Computed properties of RuCo2NiAl2 (P3m1)

RuCo2NiAl2 was modelled from RuCo2NiSi2 (P3m1; itself made from Ni2Si by substitution) by replacing Si by Al.

How was it computed?
VASP relaxed the cell in PBEsol, with PBE PAW potentials (Al, Co, Ni, Ru_pv), a 500 eV cutoff, Gaussian smearing of 0.1 eV. That geometry also served for the hybrid HSE03 (our DFT code).

Computing times, on virtual CPUs of a shared AMD EPYC server
Method | k-points | One run
PBEsol (VASP) | 11×11×7 | not given
r2SCAN (our DFT code) | 11×11×7 | 69 s on 1 CPU
HSE03 (our DFT code) | 9×9×6 | 66 s on 8 CPUs
PBEsol+DMFT (w2dynamics) | 14×14×10 | not given
One run is the wall time to compute the 6-atom cell from scratch, at fixed geometry with those k-points, plus any analysis of its bands, orbitals and charges, which differs between methods. DMFT's k-points and times are for primitive cells, which can have fewer atoms, and one run covers its bands and all the iterations of its loop.

The anisotropy is the energy with the spins across an axis, as a mean over such directions, less that with them along it. Here that axis is the crystal's main axis of symmetry. It is the spin-orbit part alone, with no dipolar or shape energy, for a perfectly ordered crystal at 0 K, from the magnetic force theorem on a finer k-mesh than the one listed (in the first method, 18×18×13). In tests on 17 metals, PBEsol gave the measured sign for 16, but came within a factor of two for only 10. HSE03 tends to make a metal's bands too wide and its moments too large, so a GGA is often nearer to measurement. HSE03 is the screened hybrid HSE with about the range that was first printed for it, which is shorter than HSE06's. Bulk RuCo2NiAl2 was computed with parallel spins. At its relaxed geometry under PBEsol, one antiparallel start ends within 15 meV per magnetic atom, so the true order is left open.

Where are the atoms?
data_RuCo2NiAl2
_symmetry_space_group_name_H-M 'P3m1'
_symmetry_Int_Tables_number 156
_cell_length_a 4.04
_cell_length_b 4.04
_cell_length_c 4.948
_cell_angle_alpha 90
_cell_angle_beta 90
_cell_angle_gamma 120
loop_
_atom_site_label
_atom_site_fract_x
_atom_site_fract_y
_atom_site_fract_z
Al1 0 0 0.3337
Al2 0.6667 0.3333 0.6588
Co1 0.6667 0.3333 0.1597
Co2 0.3333 0.6667 0.4972
Ni1 0.3333 0.6667 0.0104
Ru1 0 0 0.8402

What is known of its stability?
At 0 K, PBEsol in our DFT code finds no imaginary vibration at the zone centre.

What does the calculation predict?
Property | PBEsol | HSE03
Formation energy (eV/atom) | −0.325 | n/a
Spin moment per atom (μB) | 0.29 | 0.49
Volume per atom (Å³) | 11.66 | n/a
Magnetocrystalline anisotropy (positive for an easy axis), in meV/atom | 0.068 | n/a

It has no band gap in PBEsol, and the states at the Fermi level are mainly Co d, Ni d and Ru d. It has none in HSE03 either. Dynamical mean-field theory (PBEsol+DMFT in w2dynamics; U = 7.3 eV and J = 0.88 eV on Co d; U = 8.5 eV and J = 0.93 eV on Ni d; U = 4.7 eV and J = 0.62 eV on Ru d) describes the paramagnet at 600 K. Such results depend on U and J. The paramagnet is a Fermi liquid. It has a mass enhancement of 1.6 and no large unscreened d moment.